Tetragonal Cs2BaSnBr2Cl4 from first principles

Cs2BaSnBr2Cl4 was derived from Cs2PbSnBr6 (Fm-3m; itself made from CsPbBr3 by substitution) by replacing 66.7% of the Br by Cl in an ordered pattern, then replacing Pb by Ba.

VASP relaxed the cell in r2SCAN, with PBE PAW potentials (Cl, Br, Sn_d, Cs_sv, Ba_sv_GW), a 520 eV cutoff, Gaussian smearing of 0.02 eV. That geometry also served for the hybrid HSE06@PBE (GPAW). A copy was also relaxed with PBEsol (GPAW).

Computing times, on virtual CPUs of a shared Intel Xeon server
Method | k-points | One run
r2SCAN (VASP) | 4×4×4 | not given
r2SCAN (GPAW) | 4×4×4 | 8.3 min on 8 CPUs
PBEsol (GPAW) | 4×4×4 | 4.8 min on 2 CPUs
LAK (VASP) | 4×4×4 | not given
HSE06@PBE (GPAW) | 2×2×2 | 63 s on 4 CPUs
One run is the wall time to compute the 10-atom cell from scratch, at fixed geometry with those k-points, plus any analysis of its bands, orbitals and charges, which differs between methods.

A machine-learned potential finds that this structure, once disturbed, distorts and gains at least 26 meV per atom. The formation energy's elemental references include the Br2 molecule.

data_Cs2BaSnBr2Cl4
_symmetry_space_group_name_H-M 'I4/mmm'
_symmetry_Int_Tables_number 139
_cell_length_a 8.161
_cell_length_b 8.161
_cell_length_c 12.194
_cell_angle_alpha 90
_cell_angle_beta 90
_cell_angle_gamma 90
loop_
_atom_site_label
_atom_site_fract_x
_atom_site_fract_y
_atom_site_fract_z
Cl1 0.2579 0.2579 0
Br1 0 0 0.2578
Sn1 0 0 0.5
Cs1 0 0.5 0.25
Ba1 0 0 0

Property | Method and value
Band gap (eV) | r2SCAN gives 3.61, HSE06@PBE gives 4.05, PBEsol gives 3.06
Formation energy (eV/atom) | r2SCAN gives −2.022, PBEsol gives −1.830
Volume per atom (Å³) | r2SCAN gives 40.61, PBEsol gives 39.46
Harmonic-mean electron mass (m_e) | r2SCAN gives 0.558, PBEsol gives 0.493

In r2SCAN the gap is direct; the valence edge is mainly Cl p, Sn s and Br p; the conduction edge is mainly Sn p.

At 0 K, local-orbital rev-vdW-DF2 in the program CP2K finds it unstable, with imaginary vibration at the zone centre (down to 58i cm⁻¹).